Crystal record: W3Ta2MoAl2 (Pm)

W3Ta2MoAl2 was derived from W3Mo3Al2 (Pmm2) by replacing 66.7% of the Mo by Ta in an ordered pattern.

Method
The geometry is from r2SCAN (500 eV cutoff) under symmetry constraints. Values from the hybrid HSE06 and the machine-learned potential PET-OMAD-S follow a separate relaxation.

Computing times, on virtual CPUs of a shared Intel Xeon server
Method | k-points | One run
r2SCAN | 7×7×7 | 3.3 min on 1 CPU
HSE06 | 6×6×6 | 2.3 min on 4 CPUs
PET-OMAD-S | n/a | under 1 s on 1 CPU
One run is the wall time to compute the 8-atom cell from scratch, at fixed geometry with those k-points, plus any analysis of its bands, orbitals and charges, which differs between methods.

HSE06 tends to make a metal's bands too wide and its moments too large, so a GGA is often nearer to measurement. The density of states is a broadened average over interpolated bands, and can be 20% or more from the value at the Fermi level itself. A review of the runs doubts the density of states, as the average over energy may be far from the value at the Fermi level itself, and can even change the other way.

Structure
The crystal is monoclinic (Pm). Its primitive cell in POSCAR format:
W3Ta2MoAl2
1.0
5.0025 0 -0.0029
0 5.05 0
-0.003 0 5.0441
Al Ta Mo W
2 2 1 3
Direct
0.9984 0.5 0.2488
0.501 0 0.7508
0.9983 0 0.4992
0.2503 0.5 0.7516
0.7503 0.5 0.7493
0.0018 0 0.0005
0.4999 0.2496 0.2486
0.4999 0.7504 0.2486

Stability
At 0 K, PBEsol in a DFT program finds no imaginary vibration at the zone centre. Its r2SCAN energy of mixing from W3Mo3Al2 and W3Ta3Al2 in the Pmm2 structure is −31 meV/atom.

Properties
Formation energy (eV/atom): r2SCAN gives −0.180, HSE06 gives −0.177, PET-OMAD-S gives −0.125
Volume per atom (Å³): r2SCAN gives 15.93, HSE06 gives 15.84, PET-OMAD-S gives 15.72
Bulk modulus (GPa): r2SCAN gives 235, HSE06 gives 241, PET-OMAD-S gives 216
Density of states within 0.4 eV of E_F (states/eV per atom): r2SCAN gives 0.60, HSE06 gives 0.45

It has no band gap in r2SCAN, and the states at the Fermi level are mainly W d and Ta d. It has none in HSE06 either. The force field EAM disagrees on the volume per atom, giving 17.19 Å³.